Relaxed structures: In2TeSe

Sheets with different numbers of (0001) layers were taken from layered In2TeSe, stacked as in the bulk. Indices refer to the conventional cell of the ordered crystal (R3m). Each sheet stands free in vacuum, and its atoms and in-plane lattice relaxed.

A sheet of In2TeSe (R3m), 1 layer, relaxed in r2SCAN+D3(BJ) (VASP):
4
Lattice="4.167 0 0 -2.0835 3.6087 0 0 0 18.4691" pbc="T T F"
Se 0 0 6.52
In 2.083 1.203 7.709
In 2.083 1.203 10.494
Te 0 0 11.953

A sheet of In2TeSe (R3m), 2 layers, relaxed in r2SCAN+D3(BJ) (VASP):
8
Lattice="4.1701 0 0 -2.0851 3.6115 0 0 0 26.9244" pbc="T T F"
Se 0 0 6.417
In 2.085 1.204 7.603
In 2.085 1.204 10.388
Te 0 0 11.844
Se 2.085 1.204 15.085
In 0 2.408 16.27
In 0 2.408 19.054
Te 2.085 1.204 20.511

A sheet of In2TeSe (R3m), 3 layers, relaxed in r2SCAN+D3(BJ) (VASP):
12
Lattice="4.1709 0 0 -2.0854 3.6121 0 0 0 35.3798" pbc="T T F"
Se 0 0 6.305
In 2.085 1.204 7.491
In 2.085 1.204 10.276
Te 0 0 11.731
Se 2.085 1.204 14.981
In 0 2.408 16.165
In 0 2.408 18.949
Te 2.085 1.204 20.404
Se 0 2.408 23.652
In 0 0 24.838
In 0 0 27.622
Te 0 2.408 29.079
